Relaxed structures: Mn3Ir

The amount of Mo in Mn3Ir was varied, by putting it in place of one Mn atom in cells of 24, 16 and 8 atoms. In each cell the atoms and the lattice relaxed.

Mo substituting for Mn in Mn3Ir (P63/mmc), 8.33% Mo, spin-polarized, relaxed in PBE (doubtful):
16
Lattice="-2.6078 0 4.5168 5.2106 0 -0.0029 0 8.2212 0" pbc="T T T"
Mo 1.237 3.083 0.714
Mn 3.936 3.083 0.708
Mn 1.249 7.194 0.721
Mn 4.003 7.194 0.701
Mn -0.026 0.965 1.435
Mn -0.026 5.201 1.435
Ir 2.627 0.971 1.516
Ir 2.627 5.195 1.516
Ir -0.018 3.083 3.001
Ir 0.023 7.194 3.025
Mn 2.581 3.083 3.054
Mn 2.609 7.194 3.117
Mn -1.378 0.965 3.776
Mn 1.379 1.071 3.807
Mn 1.379 5.095 3.807
Mn -1.378 5.201 3.776
